Relaxed structures: LaZrCo10

One point defect at a time was put into LaZrCo10: Co vacancy (site 1 of 5); Co vacancy (site 3 of 5); H interstitial. The perfect cell has 24 atoms. Its lattice was held, and the atoms relaxed.

LaZrCo10 (Pmmm), spin-polarized, relaxed in PBEsol (GPAW):
{"group": "Pmmm", "cell": {"a": 3.929, "b": 4.807, "c": 8.38}, "sites": [["Co", "1d", 0.5, 0, 0.5], ["Co", "1f", 0.5, 0.5, 0], ["Co", "2q", 0, 0, 0.3439], ["Co", "2r", 0, 0.5, 0.181], ["Co", "4v", 0.5, 0.2593, 0.263], ["La", "1a", 0, 0, 0], ["Zr", "1g", 0, 0.5, 0.5]]}

A neutral Co vacancy (site 1 of 5) in LaZrCo10 (Pmmm), 24-atom cell, spin-polarized, relaxed in PBEsol (GPAW):
{"group": "Fmmm", "cell": {"a": 7.858, "b": 9.615, "c": 16.759}, "sites": [["Co", "4a", 0, 0, 0], ["Co", "8c", 0, 0.25, 0.25], ["Co", "16j", 0.25, 0.25, 0.1569], ["Co", "16m", 0, 0.1252, 0.3853], ["Co", "16m", 0, 0.1298, 0.1179], ["Co", "16n", 0.2414, 0, 0.4262], ["La", "8d", 0.25, 0, 0.25], ["Zr", "8e", 0.25, 0.25, 0]]}

A neutral Co vacancy (site 3 of 5) in LaZrCo10 (Pmmm), 24-atom cell, spin-polarized, relaxed in PBEsol (GPAW):
{"group": "Fmm2", "cell": {"a": 7.858, "b": 9.615, "c": 16.759}, "sites": [["Co", "4a", 0, 0, 0.1808], ["Co", "4a", 0, 0, 0.3259], ["Co", "4a", 0, 0, 0.6628], ["Co", "8b", 0.25, 0.25, 0.0003], ["Co", "8c", 0, 0.2342, 0.4082], ["Co", "8c", 0, 0.2477, 0.5913], ["Co", "8d", 0.2357, 0, 0.7521], ["Co", "16e", 0.2437, 0.1285, 0.8684], ["Co", "16e", 0.245, 0.1286, 0.132], ["La", "4a", 0, 0, 0.4997], ["La", "4a", 0, 0, 0.9928], ["Zr", "8c", 0, 0.2393, 0.752]]}

A neutral H interstitial in LaZrCo10 (Pmmm), 24-atom cell, spin-polarized, relaxed in PBEsol (GPAW):
25
Lattice="-3.9291 4.8074 0 -3.9291 -4.8074 0 3.9291 0 8.3796" pbc="T T T"
H -5.894 0 1.169
Co -3.929 -2.404 1.457
Co -3.929 2.404 1.457
Co -1.965 -3.54 2.18
Co -1.965 -1.252 2.19
Co -1.965 1.252 2.19
Co -1.965 3.54 2.18
Co -3.909 0 2.88
Co -0.02 0 2.88
Zr -3.929 -2.404 4.145
Zr -3.929 2.404 4.145
Co -5.894 0 4.157
Co -1.965 0 4.17
Co -3.933 0 5.469
Co 0.004 0 5.469
Co -1.965 -3.555 6.131
Co -1.965 3.555 6.131
Co -1.965 -1.239 6.158
Co -1.965 1.239 6.158
Co 0 -2.404 6.83
Co 0 2.404 6.83
Co -1.965 -2.397 8.339
La 0.062 0 8.346
La 3.867 0 8.346
Co -1.965 2.397 8.339
